Computed properties of CoFeBi2O8 (Cmmm)

CoFeBi2O8 was derived from IrFeBi2O8 (P2/m) by replacing Ir by Co.

How was it computed?
We optimised the atoms and lattice with plane-wave r2SCAN in VASP, keeping the symmetry. For comparison we relaxed it with PBEsol (VASP) and the machine-learned potential SevenNet-l3i5.

Computing times, on virtual CPUs of a shared AMD EPYC server
Method | k-points | One run
r2SCAN (VASP) | 7×5×7 | not given
r2SCAN (GPAW) | 7×5×7 | 17 min on 8 CPUs
PBEsol (VASP) | 7×5×7 | not given
HSE06 (VASP) | 4×3×4 | not given
SevenNet-l3i5 | n/a | under 1 s on 1 CPU
One run is the wall time to compute the 12-atom cell from scratch, at fixed geometry with those k-points, plus any analysis of its bands, orbitals and charges, which differs between methods.

r2SCAN tends to overstate a metal's moments. The density of states is a broadened average over interpolated bands, and can be 20% or more from the value at the Fermi level itself. The spins were started parallel, and another order may lie lower. A review of the runs doubts the spin moment per atom and density of states, as the run may have ended in a false, metastable or unconverged electronic or spin state.

Where are the atoms?
The crystal is orthorhombic (Cmmm). Its primitive cell in fractional coordinates:
a, b, c = 4.612, 6.569, 4.612 Å; α, β, γ = 90°, 90.15°, 90°
O 0.2156 0 0.2156
O 0.7844 0 0.7844
O 0.2126 0.5 0.2126
O 0.7874 0.5 0.7874
O 0.3233 0.2363 0.6767
O 0.6767 0.7637 0.3233
O 0.6767 0.2363 0.3233
O 0.3233 0.7637 0.6767
Fe 0.5 0 0.5
Co 0.5 0.5 0.5
Bi 0 0.2489 0
Bi 0 0.7511 0

What is known of its stability?
At 0 K, SevenNet-l3i5 finds no imaginary vibration in a supercell of 48 atoms.

What does the calculation predict?
Property | Method and value
Formation energy (eV/atom) | r2SCAN gives −1.064, PBEsol gives −0.981
Spin moment per atom (μB) | r2SCAN gives 0.39, PBEsol gives 0.35
Volume per atom (Å³) | r2SCAN gives 11.65, PBEsol gives 11.66, SevenNet-l3i5 gives 12.51
Bulk modulus (GPa) | SevenNet-l3i5 gives 132
Density of states within 0.4 eV of E_F (states/eV per atom) | r2SCAN gives 0.21, PBEsol gives 0.48

It has no band gap in r2SCAN, and the states at the Fermi level are mainly O p, Co d and Fe d. In GPAW, r2SCAN converged to another spin state. PBEsol+DMFT in the program w2dynamics has no result, as it moved more charge than its fixed density allows.